Relaxed structures: Ga2AlBP4

In Ga2AlBP4, a fraction x of the Ga atoms was replaced by In. Every composition used one cell of 8 atoms with 2 of these sites, and the atoms and the lattice relaxed.

Ga2AlBP4 (I-42m), relaxed in r2SCAN+D3(BJ) (our DFT code):
{"group": "I-42m", "cell": {"a": 5.233, "c": 10.3}, "sites": [["Al", "2b", 0, 0, 0.5], ["B", "2a", 0, 0, 0], ["Ga", "4d", 0, 0.5, 0.25], ["P", "8i", 0.2203, 0.2203, 0.1142]]}

Ga2AlBP4 (I-42m), relaxed in LDA (CP2K):
{"group": "I-42m", "cell": {"a": 5.205, "c": 10.24}, "sites": [["Al", "2b", 0, 0, 0.5], ["B", "2a", 0, 0, 0], ["Ga", "4d", 0, 0.5, 0.25], ["P", "8i", 0.2195, 0.2195, 0.1138]]}

InGaAlBP4 (I-4), relaxed in r2SCAN (our DFT code):
{"group": "I-4", "cell": {"a": 5.352, "c": 10.625}, "sites": [["Al", "2b", 0, 0, 0.5], ["B", "2a", 0, 0, 0], ["Ga", "2d", 0, 0.5, 0.75], ["In", "2c", 0, 0.5, 0.25], ["P", "8g", 0.2071, 0.7671, 0.8911]]}

InGaAlBP4 (I-4), relaxed in PBEsol (our DFT code):
{"group": "I-4", "cell": {"a": 5.335, "c": 10.563}, "sites": [["Al", "2b", 0, 0, 0.5], ["B", "2a", 0, 0, 0], ["Ga", "2d", 0, 0.5, 0.75], ["In", "2c", 0, 0.5, 0.25], ["P", "8g", 0.2058, 0.7684, 0.8915]]}

InGaAlBP4 (I-4), relaxed in r2SCAN+D3(BJ) (our DFT code):
{"group": "I-4", "cell": {"a": 5.329, "c": 10.577}, "sites": [["Al", "2b", 0, 0, 0.5], ["B", "2a", 0, 0, 0], ["Ga", "2d", 0, 0.5, 0.75], ["In", "2c", 0, 0.5, 0.25], ["P", "8g", 0.207, 0.7669, 0.8912]]}

InGaAlBP4 (I-4), relaxed in LDA (CP2K):
{"group": "I-4", "cell": {"a": 5.299, "c": 10.501}, "sites": [["Al", "2b", 0, 0, 0.5], ["B", "2a", 0, 0, 0], ["Ga", "2d", 0, 0.5, 0.75], ["In", "2c", 0, 0.5, 0.25], ["P", "8g", 0.2062, 0.7679, 0.8915]]}

In2AlBP4 (I-42m), relaxed in r2SCAN (our DFT code):
{"group": "I-42m", "cell": {"a": 5.424, "c": 11.023}, "sites": [["Al", "2b", 0, 0, 0.5], ["B", "2a", 0, 0, 0], ["In", "4d", 0, 0.5, 0.25], ["P", "8i", 0.2198, 0.2198, 0.1035]]}

In2AlBP4 (I-42m), relaxed in PBEsol (our DFT code):
{"group": "I-42m", "cell": {"a": 5.406, "c": 10.941}, "sites": [["Al", "2b", 0, 0, 0.5], ["B", "2a", 0, 0, 0], ["In", "4d", 0, 0.5, 0.25], ["P", "8i", 0.2186, 0.2186, 0.1032]]}

In2AlBP4 (I-42m), relaxed in r2SCAN+D3(BJ) (our DFT code):
{"group": "I-42m", "cell": {"a": 5.4, "c": 10.978}, "sites": [["Al", "2b", 0, 0, 0.5], ["B", "2a", 0, 0, 0], ["In", "4d", 0, 0.5, 0.25], ["P", "8i", 0.2199, 0.2199, 0.1034]]}
